Relaxed structures: SiC

Biaxial strain was applied to SiC in the (001) plane. Positive strain is tensile. The atoms and the rest of the lattice relaxed, so that the only stress is the imposed one.

SiC (Imm2), relaxed in r2SCAN (VASP):
{"group": "Imm2", "cell": {"a": 3.068, "b": 5.636, "c": 5.221}, "sites": [["C", "4d", 0, 0.3556, 0.1841], ["Si", "4d", 0, 0.2932, 0.8159]]}

SiC (Imm2), -1.5% biaxial strain in the (001) plane, relaxed in r2SCAN (VASP):
{"group": "Imm2", "cell": {"a": 3.022, "b": 5.551, "c": 5.26}, "sites": [["C", "4d", 0, 0.3547, 0.1826], ["Si", "4d", 0, 0.2928, 0.8174]]}

SiC (Imm2), -1.5% biaxial strain in the (001) plane, relaxed in PBEsol (VASP):
{"group": "Imm2", "cell": {"a": 3.021, "b": 5.563, "c": 5.247}, "sites": [["C", "4d", 0, 0.1428, 0.1828], ["Si", "4d", 0, 0.2077, 0.8172]]}

SiC (Imm2), -1.5% biaxial strain in the (001) plane, relaxed in LDA (SIESTA):
{"group": "Imm2", "cell": {"a": 3.012, "b": 5.546, "c": 5.23}, "sites": [["C", "4d", 0, 0.1434, 0.1825], ["Si", "4d", 0, 0.2074, 0.8175]]}

SiC (Imm2), +1.5% biaxial strain in the (001) plane, relaxed in r2SCAN (VASP):
{"group": "Imm2", "cell": {"a": 3.114, "b": 5.72, "c": 5.186}, "sites": [["C", "4d", 0, 0.1436, 0.1854], ["Si", "4d", 0, 0.2066, 0.8146]]}

SiC (Imm2), +1.5% biaxial strain in the (001) plane, relaxed in PBEsol (VASP):
{"group": "Imm2", "cell": {"a": 3.113, "b": 5.732, "c": 5.161}, "sites": [["C", "4d", 0, 0.1406, 0.1862], ["Si", "4d", 0, 0.2072, 0.8138]]}

SiC (Imm2), +1.5% biaxial strain in the (001) plane, relaxed in LDA (SIESTA):
{"group": "Imm2", "cell": {"a": 3.104, "b": 5.715, "c": 5.148}, "sites": [["C", "4d", 0, 0.1412, 0.1859], ["Si", "4d", 0, 0.2069, 0.8141]]}

SiC (Imm2), +3% biaxial strain in the (001) plane, relaxed in r2SCAN (VASP):
{"group": "Imm2", "cell": {"a": 3.16, "b": 5.805, "c": 5.155}, "sites": [["C", "4d", 0, 0.1429, 0.1865], ["Si", "4d", 0, 0.2064, 0.8135]]}

SiC (Imm2), +3% biaxial strain in the (001) plane, relaxed in PBEsol (VASP):
{"group": "Imm2", "cell": {"a": 3.159, "b": 5.817, "c": 5.123}, "sites": [["C", "4d", 0, 0.3604, 0.1875], ["Si", "4d", 0, 0.2929, 0.8125]]}

SiC (Imm2), +3% biaxial strain in the (001) plane, relaxed in LDA (SIESTA):
{"group": "Imm2", "cell": {"a": 3.149, "b": 5.799, "c": 5.112}, "sites": [["C", "4d", 0, 0.1402, 0.1873], ["Si", "4d", 0, 0.2068, 0.8127]]}

SiC (Imm2), +3% biaxial strain in the (001) plane, other dimensions held, relaxed in r2SCAN (VASP):
{"group": "Imm2", "cell": {"a": 3.16, "b": 5.805, "c": 5.221}, "sites": [["C", "4d", 0, 0.3566, 0.1855], ["Si", "4d", 0, 0.2933, 0.8145]]}

SiC (Imm2), +3% biaxial strain in the (001) plane, other dimensions held, relaxed in PBEsol (VASP):
{"group": "Imm2", "cell": {"a": 3.159, "b": 5.817, "c": 5.202}, "sites": [["C", "4d", 0, 0.1402, 0.1862], ["Si", "4d", 0, 0.2075, 0.8138]]}

SiC (Imm2), +3% biaxial strain in the (001) plane, other dimensions held, relaxed in LDA (SIESTA):
{"group": "Imm2", "cell": {"a": 3.149, "b": 5.799, "c": 5.187}, "sites": [["C", "4d", 0, 0.3592, 0.1859], ["Si", "4d", 0, 0.2929, 0.8141]]}
